Relaxed structures: SnGeSi2O8

In SnGeSi2O8, every Ge atom was replaced by Hf or Pb. Each began in the structure of SnGeSi2O8, and the atoms and the lattice relaxed within its symmetry.

SnGeSi2O8 (P2/m), relaxed in N12 (VASP):
{"group": "P2/m", "cell": {"a": 4.353, "b": 2.845, "c": 8.765, "beta": 90.96}, "sites": [["Ge", "1a", 0, 0, 0], ["O", "2m", 0.3148, 0, 0.8512], ["O", "2m", 0.3182, 0, 0.3277], ["O", "2n", 0.2011, 0.5, 0.0981], ["O", "2n", 0.2263, 0.5, 0.6133], ["Si", "2n", 0.498, 0.5, 0.2384], ["Sn", "1c", 0, 0, 0.5]]}

SnGeSi2O8 (P2/m), relaxed in LDA (GPAW):
{"group": "P2/m", "cell": {"a": 4.354, "b": 2.854, "c": 8.763, "beta": 90.81}, "sites": [["Ge", "1a", 0, 0, 0], ["O", "2m", 0.3136, 0, 0.851], ["O", "2m", 0.3178, 0, 0.3293], ["O", "2n", 0.2011, 0.5, 0.0985], ["O", "2n", 0.2233, 0.5, 0.6119], ["Si", "2n", 0.4989, 0.5, 0.2393], ["Sn", "1c", 0, 0, 0.5]]}

SnHfSi2O8 (P2/m), relaxed in r2SCAN (VASP):
{"group": "P2/m", "cell": {"a": 4.506, "b": 2.95, "c": 9.011, "beta": 91.61}, "sites": [["Hf", "1a", 0, 0, 0], ["O", "2m", 0.3212, 0, 0.8374], ["O", "2m", 0.3231, 0, 0.3409], ["O", "2n", 0.2183, 0.5, 0.6101], ["O", "2n", 0.2223, 0.5, 0.1109], ["Si", "2n", 0.4997, 0.5, 0.7482], ["Sn", "1c", 0, 0, 0.5]]}

SnHfSi2O8 (P2/m), relaxed in N12 (VASP):
{"group": "P2/m", "cell": {"a": 4.478, "b": 2.932, "c": 8.955, "beta": 91.66}, "sites": [["Hf", "1a", 0, 0, 0], ["O", "2m", 0.3215, 0, 0.8377], ["O", "2m", 0.3235, 0, 0.3402], ["O", "2n", 0.219, 0.5, 0.6105], ["O", "2n", 0.222, 0.5, 0.1105], ["Si", "2n", 0.4998, 0.5, 0.7486], ["Sn", "1c", 0, 0, 0.5]]}

SnHfSi2O8 (P2/m), relaxed in LDA (GPAW):
{"group": "P2/m", "cell": {"a": 4.485, "b": 2.932, "c": 8.969, "beta": 91.37}, "sites": [["Hf", "1a", 0, 0, 0], ["O", "2m", 0.3203, 0, 0.8365], ["O", "2m", 0.3237, 0, 0.3422], ["O", "2n", 0.2154, 0.5, 0.6092], ["O", "2n", 0.2227, 0.5, 0.1109], ["Si", "2n", 0.499, 0.5, 0.7472], ["Sn", "1c", 0, 0, 0.5]]}

SnPbSi2O8 (P2/m), relaxed in N12 (VASP):
{"group": "P2/m", "cell": {"a": 4.517, "b": 2.972, "c": 9.077, "beta": 91.58}, "sites": [["O", "2m", 0.3243, 0, 0.8279], ["O", "2m", 0.3256, 0, 0.3441], ["O", "2n", 0.2185, 0.5, 0.6067], ["O", "2n", 0.2353, 0.5, 0.1179], ["Pb", "1a", 0, 0, 0], ["Si", "2n", 0.4967, 0.5, 0.7425], ["Sn", "1c", 0, 0, 0.5]]}

SnPbSi2O8 (P2/m), relaxed in LDA (GPAW):
{"group": "P2/m", "cell": {"a": 4.505, "b": 2.968, "c": 9.061, "beta": 91.35}, "sites": [["O", "2m", 0.3221, 0, 0.8285], ["O", "2m", 0.3242, 0, 0.3441], ["O", "2n", 0.2166, 0.5, 0.6054], ["O", "2n", 0.2335, 0.5, 0.116], ["Pb", "1a", 0, 0, 0], ["Si", "2n", 0.4968, 0.5, 0.7427], ["Sn", "1c", 0, 0, 0.5]]}

SnHfSi2O8 (P2/m), held on the lattice of SnGeSi2O8, relaxed in r2SCAN (VASP):
{"group": "P2/m", "cell": {"a": 4.379, "b": 2.862, "c": 8.813, "beta": 90.9}, "sites": [["Hf", "1a", 0, 0, 0], ["O", "2m", 0.3135, 0, 0.834], ["O", "2m", 0.3152, 0, 0.3383], ["O", "2n", 0.2279, 0.5, 0.6071], ["O", "2n", 0.2326, 0.5, 0.1084], ["Si", "2n", 0.4993, 0.5, 0.7478], ["Sn", "1c", 0, 0, 0.5]]}

SnHfSi2O8 (P2/m), held on the lattice of SnGeSi2O8, relaxed in N12 (VASP):
{"group": "P2/m", "cell": {"a": 4.354, "b": 2.845, "c": 8.764, "beta": 90.97}, "sites": [["Hf", "1a", 0, 0, 0], ["O", "2m", 0.3155, 0, 0.8353], ["O", "2m", 0.3174, 0, 0.3387], ["O", "2n", 0.2261, 0.5, 0.6087], ["O", "2n", 0.2301, 0.5, 0.1092], ["Si", "2n", 0.4994, 0.5, 0.7483], ["Sn", "1c", 0, 0, 0.5]]}

SnHfSi2O8 (P2/m), held on the lattice of SnGeSi2O8, relaxed in LDA (GPAW):
{"group": "P2/m", "cell": {"a": 4.354, "b": 2.854, "c": 8.763, "beta": 90.82}, "sites": [["Hf", "1a", 0, 0, 0], ["O", "2m", 0.3051, 0, 0.8293], ["O", "2m", 0.3075, 0, 0.3354], ["O", "2n", 0.2348, 0.5, 0.601], ["O", "2n", 0.2427, 0.5, 0.1036], ["Si", "2n", 0.4985, 0.5, 0.7469], ["Sn", "1c", 0, 0, 0.5]]}
